Relaxed structures: Y2Pt9Sb

In Y2Pt9Sb, one Sb atom in 4 was replaced by As, Sn or Bi. All runs used one cell of 48 atoms, in which the atoms and the lattice relaxed.

Y2Pt9Sb (P4/mmm), relaxed in r2SCAN:
{"group": "P4/mmm", "cell": {"a": 4.083, "c": 12.225}, "sites": [["Pt", "1c", 0.5, 0.5, 0], ["Pt", "2e", 0, 0.5, 0.5], ["Pt", "2h", 0.5, 0.5, 0.3293], ["Pt", "4i", 0, 0.5, 0.1618], ["Sb", "1a", 0, 0, 0], ["Y", "2g", 0, 0, 0.3343]]}

Y2Pt9Sb (P4/mmm), relaxed in PBEsol:
{"group": "P4/mmm", "cell": {"a": 4.053, "c": 12.145}, "sites": [["Pt", "1c", 0.5, 0.5, 0], ["Pt", "2e", 0, 0.5, 0.5], ["Pt", "2h", 0.5, 0.5, 0.3299], ["Pt", "4i", 0, 0.5, 0.1627], ["Sb", "1a", 0, 0, 0], ["Y", "2g", 0, 0, 0.3346]]}

As substituting for Sb in Y2Pt9Sb (P4/mmm), 1 in 4, relaxed in r2SCAN:
48
Lattice="0 8.1638 0 -8.1449 0 0.0114 4.0553 4.0819 12.2585" pbc="T T T"
Sb -4.093 4.08 0.068
As -0.158 8.162 0.564
Pt -6.101 8.162 1.847
Pt -4.057 2.018 1.945
Pt -2.002 4.08 1.852
Pt -4.057 6.142 1.945
Pt 0.031 2.089 1.981
Pt -6.116 4.08 2.046
Pt 0.031 6.071 1.981
Pt -2.109 8.162 2.086
Pt -2.05 2.031 4.033
Pt -6.12 2.05 4.033
Pt -6.12 6.11 4.033
Pt -2.05 6.129 4.033
Y -4.056 4.08 4.059
Y -0.03 4.08 4.122
Y -4.13 8.162 4.125
Y 0.011 8.162 4.084
Pt -4.083 2.041 6.117
Pt -6.116 4.08 6.121
Pt -2.047 4.08 6.118
Pt -4.083 6.119 6.117
Pt -0.01 6.122 6.127
Pt -2.048 8.162 6.127
Pt 2.024 8.162 6.123
Pt -0.01 10.202 6.127
Y -4.065 4.08 8.131
Y 0.012 8.162 8.145
Y -0.031 4.08 8.184
Pt -2.044 6.13 8.207
Pt 2.025 6.117 8.198
Y -4.101 8.162 8.187
Pt -2.044 10.194 8.207
Pt 2.025 10.207 8.198
Pt 2.058 4.08 10.141
Pt -4.067 6.103 10.228
Pt -2.008 8.162 10.2
Pt -4.067 10.221 10.228
Pt -2.081 4.08 10.305
Pt 0.014 6.138 10.297
Pt 0.014 10.186 10.297
Pt 1.996 8.162 10.386
Sb -0.049 4.08 12.131
Sb -4.079 8.162 12.134
Pt 2.136 5.905 12.212
Pt -2.067 6.226 12.222
Pt -2.067 10.098 12.222
Pt 2.136 10.419 12.212

As substituting for Sb in Y2Pt9Sb (P4/mmm), 1 in 4, relaxed in PBEsol:
48
Lattice="0 8.0968 0 -8.0879 0 0.0021 4.0408 4.0484 12.155" pbc="T T T"
Sb -4.056 4.047 0.025
As -0.077 8.095 0.374
Pt -4.029 2.005 1.927
Pt -1.997 4.047 1.872
Pt -4.029 6.088 1.927
Pt -6.065 8.095 1.898
Pt 0.016 2.039 1.978
Pt -6.072 4.047 1.989
Pt 0.016 6.055 1.978
Pt -2.042 8.095 2.038
Pt -6.066 2.027 3.993
Pt -2.024 2.019 3.997
Y -4.03 4.047 4.027
Pt -6.066 6.066 3.993
Pt -2.024 6.074 3.997
Y -0.011 4.047 4.073
Y -4.067 8.095 4.07
Y 0.012 8.095 4.062
Pt -4.045 2.023 6.058
Pt -0.001 2.024 6.074
Pt -6.066 4.047 6.061
Pt -2.023 4.047 6.06
Pt -4.045 6.07 6.058
Pt -0.001 6.069 6.074
Pt -6.065 8.095 6.073
Pt -2.024 8.095 6.073
Y -4.033 4.047 8.059
Y -0.019 4.047 8.105
Pt -2.022 6.075 8.134
Pt 2.019 6.068 8.127
Y -4.056 8.095 8.1
Y 0.012 8.095 8.08
Pt -2.022 10.115 8.134
Pt 2.019 10.122 8.127
Pt 2.04 4.047 10.078
Pt -4.038 6.054 10.131
Pt -2.002 8.095 10.138
Pt -4.038 10.136 10.131
Pt -2.062 4.047 10.202
Pt 0.013 6.082 10.201
Pt 0.013 10.107 10.201
Pt 2.01 8.095 10.253
Sb -0.022 4.047 12.075
Pt 2.118 5.908 12.116
Pt -2.065 6.111 12.123
Sb -4.042 8.095 12.077
Pt -2.065 10.079 12.123
Pt 2.118 10.282 12.116

Sn substituting for Sb in Y2Pt9Sb (P4/mmm), 1 in 4, relaxed in r2SCAN:
{"group": "I4/mmm", "cell": {"a": 8.167, "c": 24.412}, "sites": [["Pt", "8h", 0.2474, 0.2474, 0], ["Pt", "16m", 0.2499, 0.2499, 0.3355], ["Pt", "16n", 0, 0.2496, 0.4196], ["Pt", "16n", 0, 0.2499, 0.0811], ["Pt", "16n", 0, 0.2501, 0.2501], ["Sb", "2b", 0, 0, 0.5], ["Sb", "4c", 0, 0.5, 0], ["Sn", "2a", 0, 0, 0], ["Y", "4e", 0, 0, 0.167], ["Y", "4e", 0, 0, 0.3332], ["Y", "8g", 0, 0.5, 0.1668]]}

Sn substituting for Sb in Y2Pt9Sb (P4/mmm), 1 in 4, relaxed in PBEsol:
{"group": "I4/mmm", "cell": {"a": 8.107, "c": 24.256}, "sites": [["Pt", "8h", 0.2483, 0.2483, 0], ["Pt", "16m", 0.2499, 0.2499, 0.3351], ["Pt", "16n", 0, 0.2497, 0.419], ["Pt", "16n", 0, 0.2499, 0.0815], ["Pt", "16n", 0, 0.2501, 0.2501], ["Sb", "2b", 0, 0, 0.5], ["Sb", "4c", 0, 0.5, 0], ["Sn", "2a", 0, 0, 0], ["Y", "4e", 0, 0, 0.1671], ["Y", "4e", 0, 0, 0.3329], ["Y", "8g", 0, 0.5, 0.167]]}

Bi substituting for Sb in Y2Pt9Sb (P4/mmm), 1 in 4, relaxed in r2SCAN:
{"group": "I4/mmm", "cell": {"a": 8.173, "c": 24.527}, "sites": [["Bi", "2a", 0, 0, 0], ["Pt", "8h", 0.2439, 0.2439, 0.5], ["Pt", "16m", 0.2499, 0.2499, 0.165], ["Pt", "16n", 0, 0.2489, 0.4177], ["Pt", "16n", 0, 0.2494, 0.2497], ["Pt", "16n", 0, 0.255, 0.0814], ["Sb", "2b", 0, 0, 0.5], ["Sb", "4c", 0, 0.5, 0], ["Y", "4e", 0, 0, 0.1663], ["Y", "4e", 0, 0, 0.3322], ["Y", "8g", 0, 0.5, 0.1678]]}

Bi substituting for Sb in Y2Pt9Sb (P4/mmm), 1 in 4, relaxed in PBEsol:
{"group": "I4/mmm", "cell": {"a": 8.113, "c": 24.365}, "sites": [["Bi", "2a", 0, 0, 0], ["Pt", "8h", 0.2444, 0.2444, 0.5], ["Pt", "16m", 0.2499, 0.2499, 0.1653], ["Pt", "16n", 0, 0.2491, 0.4174], ["Pt", "16n", 0, 0.2495, 0.2497], ["Pt", "16n", 0, 0.2545, 0.0819], ["Sb", "2b", 0, 0, 0.5], ["Sb", "4c", 0, 0.5, 0], ["Y", "4e", 0, 0, 0.1666], ["Y", "4e", 0, 0, 0.3321], ["Y", "8g", 0, 0.5, 0.1679]]}
